Relaxed structures: TlSbP2S6

In TlSbP2S6, one S atom in 24 (site 4 of 6) was replaced by Se or Br. All runs used one cell of 40 atoms, in which the atoms and the lattice relaxed.

TlSbP2S6 (P21), relaxed in r2SCAN:
{"group": "P2_1", "cell": {"a": 6.667, "b": 7.896, "c": 9.697, "beta": 91.47}, "sites": [["P", "2a", 0.1948, 0.7986, 0.3282], ["P", "2a", 0.2998, 0.0103, 0.1933], ["S", "2a", 0.0677, 0.216, 0.7486], ["S", "2a", 0.0931, 0.192, 0.2279], ["S", "2a", 0.1757, 0.9119, 0.5213], ["S", "2a", 0.3309, 0.9247, 0.0049], ["S", "2a", 0.4068, 0.61, 0.328], ["S", "2a", 0.4432, 0.5834, 0.6985], ["Sb", "2a", 0.3211, 0.206, 0.4813], ["Tl", "2a", 0.1864, 0.5051, 0.0111]]}

Se substituting for S (site 4 of 6) in TlSbP2S6 (P21), 1 in 24, relaxed in r2SCAN:
40
Lattice="-6.666 7.9085 -0.0423 -6.6801 -7.9205 -0.0289 6.3951 -0.0029 9.7428" pbc="T T T"
S -4.458 3.347 0.032
Tl -12.117 0.014 0.052
Tl -5.449 0.033 0.082
P -4.729 -3.875 1.876
P -4.716 4.023 1.855
S -6.123 -2.445 2.187
S -6.103 5.461 2.196
S -7.19 1.714 2.411
S -0.516 1.716 2.451
S -3.045 -3.307 2.924
S -3.033 4.602 2.908
S -4.057 -7.047 3.17
P -5.467 -5.557 3.171
S -4.05 0.864 3.17
P -5.461 2.357 3.163
S -7.987 -0.698 4.605
S -1.309 -0.703 4.639
Sb -4.655 5.571 4.638
Sb -4.667 -2.335 4.676
Sb -2.3 -6.286 5.033
S -5.65 -4.658 5.042
Sb -2.295 1.618 5.026
S -5.637 3.251 5.036
S -2.905 -3.083 6.514
P -1.495 -1.588 6.514
S -2.883 4.82 6.497
P -1.482 6.317 6.499
S -3.919 0.657 6.768
S 2.765 0.652 6.792
S -6.424 -2.239 7.218
S 0.228 -2.245 7.264
S -0.851 -6.407 7.491
S -0.843 1.515 7.493
P -2.233 0.081 7.824
P 4.444 0.077 7.854
Se 1.945 -4.622 9.649
Tl -1.508 -3.922 9.594
S -2.493 -0.605 9.644
Tl -1.473 3.999 9.586
S 4.182 -0.608 9.674

Br substituting for S (site 4 of 6) in TlSbP2S6 (P21), 1 in 24, relaxed in r2SCAN:
40
Lattice="-6.7961 7.7845 -0.0121 -6.7853 -7.7738 -0.0841 6.5261 0.0406 9.8201" pbc="T T T"
Br -4.564 -4.564 0.004
S -4.65 3.397 0.022
Tl -8.003 4.038 0.027
Tl -5.502 0.115 0.193
P -4.868 4.004 1.884
S -6.451 -2.392 2.009
P -4.973 -3.666 2.091
S -6.228 5.456 2.251
S -0.502 1.57 2.357
S -7.347 1.712 2.457
S -3.225 -3.035 2.855
S -3.145 4.571 2.891
S -4.062 -6.879 3.037
P -5.606 -5.557 3.145
S -4.114 0.882 3.063
P -5.557 2.286 3.17
S -8.104 -0.714 4.639
Sb -4.696 5.475 4.699
S -1.009 -0.623 4.763
Sb -4.288 -1.53 4.866
Sb -2.272 -6.184 4.993
S -5.758 3.196 5.045
Sb -1.605 1.837 5.101
S 0.794 2.912 5.111
S -2.865 -2.935 6.432
S -2.953 4.661 6.521
P -1.339 -1.542 6.602
P -1.55 6.168 6.602
S -3.944 0.578 6.719
S 2.809 0.663 6.792
S 0.119 5.478 7.417
S -0.902 -6.284 7.455
S 0.287 -2.241 7.475
S -0.957 1.599 7.614
P -2.312 0.062 7.834
P 4.465 0.074 7.872
Tl -1.703 -3.832 9.618
Tl -5.796 -0.154 9.632
S -2.546 -0.568 9.68
S 4.185 -0.55 9.715

Br substituting for S (site 4 of 6) in TlSbP2S6 (P21), 1 in 24, relaxed in PBEsol:
40
Lattice="-6.5206 7.4809 -0.0547 -6.5754 -7.5271 -0.0791 6.3209 0.037 9.7277" pbc="T T T"
Br -4.353 -4.475 -0.033
Tl -5.326 0.09 0.049
S -4.405 3.228 0.001
Tl -7.627 3.852 -0.044
P -4.611 3.839 1.875
P -4.753 -3.567 2.046
S -6.191 -2.23 1.963
S -5.994 5.285 2.229
S -0.57 1.487 2.323
S -7.114 1.542 2.368
S -2.998 -2.982 2.863
S -2.914 4.395 2.907
S -3.929 -6.755 3.045
P -5.46 -5.395 3.131
S -3.885 0.725 3.066
P -5.346 2.143 3.141
S -7.696 -0.75 4.538
S -1.051 -0.683 4.656
Sb -4.571 5.411 4.667
Sb -4.229 -1.584 4.803
Sb -2.154 -5.885 4.908
Sb -1.757 1.806 4.982
S 0.739 2.939 5.037
S -5.603 3.051 4.995
S -2.83 -2.997 6.447
S -2.822 4.416 6.446
P -1.32 -1.58 6.51
P -1.386 5.896 6.488
S -3.86 0.59 6.631
S 2.675 0.652 6.685
S -6.273 -2.303 7.241
S 0.383 -2.212 7.341
S -0.827 -6.017 7.383
S -0.849 1.545 7.474
P -2.22 0.046 7.748
P 4.33 0.089 7.782
Tl -1.584 -3.701 9.546
Tl -5.624 -0.179 9.533
S -2.462 -0.584 9.603
S 4.06 -0.548 9.635
